Crystal record: HfZrCo2Au2Zn2 (P-4m2)

This crystal was modelled from ZrCoNiZn (F-43m) by replacing 50% of the Zr by Hf in an ordered pattern, then replacing Ni by Au.

How was it computed?
We optimised the atoms and lattice with plane-wave PBEsol in our DFT code, keeping the symmetry. We then ran the hybrid HSE06 (our DFT code) and r2SCAN (VASP) on the result. For comparison we relaxed it with the machine-learned potential SevenNet-l3i5.

Computing times, on virtual CPUs of a shared AMD EPYC server
Method | k-points | One run
PBEsol (our DFT code) | 9×9×7 | 2.1 min on 1 CPU
r2SCAN (VASP) | 9×9×7 | not given
TM (VASP) | 9×9×7 | not given
HSE06 (our DFT code) | 7×7×6 | 2 min on 12 CPUs
HISS (our DFT code) | 7×7×6 | 81 s on 12 CPUs
SevenNet-l3i5 | n/a | under 1 s on 1 CPU
PBEsol+DMFT (w2dynamics) | 8×8×6 | not given
One run is the wall time to compute the 8-atom cell from scratch, at fixed geometry with those k-points, plus any analysis of its bands, orbitals and charges, which differs between methods. DMFT's k-points and times are for primitive cells, which can have fewer atoms, and one run covers its bands and all the iterations of its loop.

HSE06 tends to make a metal's bands too wide and its moments too large, so a GGA is often nearer to measurement. The density of states is a broadened average over interpolated bands, and can be 20% or more from the value at the Fermi level itself. Bulk HfZrCo2Au2Zn2 was computed with parallel spins. At its relaxed geometry under PBEsol, the lower of two antiparallel starts ends within 15 meV per magnetic atom, so the true order is left open.

Where are the atoms?
The crystal is tetragonal (P-4m2). Its primitive cell in fractional coordinates:
a, b, c = 4.516, 4.516, 6.045 Å; α, β, γ = 90°, 90°, 90°
Co 0 0.5 0.7518
Co 0.5 0 0.2482
Au 0 0.5 0.2474
Au 0.5 0 0.7526
Zn 0 0 0.5
Zn 0.5 0.5 0
Hf 0 0 0
Zr 0.5 0.5 0.5

What does the calculation predict?
Property | PBEsol | HSE06 | SevenNet-l3i5 | r2SCAN
Formation energy (eV/atom) | −0.262 | n/a | −0.314 | n/a
Spin moment per atom (μB) | 0.20 | 0.47 | n/a | 0.44
Volume per atom (Å³) | 15.41 | n/a | 15.79 | n/a
Density of states at E_F (states/eV per atom) | 0.70 | 0.18 | n/a | 0.29

It has no band gap in PBEsol. It has none in HSE06 or HISS either. Dynamical mean-field theory (PBEsol+DMFT in w2dynamics; U = 7.3 eV and J = 0.88 eV on Co d) describes the paramagnet at 600 K. Such results depend on U and J. The paramagnet is a metal whose quasiparticles are damped, so its mass enhancement is rough. It has a mass enhancement of 2.8 and unscreened d moments of up to 1.0 μB.

What is known of its stability?
At 0 K, SevenNet-l3i5 finds it unstable, with imaginary vibration at the zone centre (down to 42i cm⁻¹).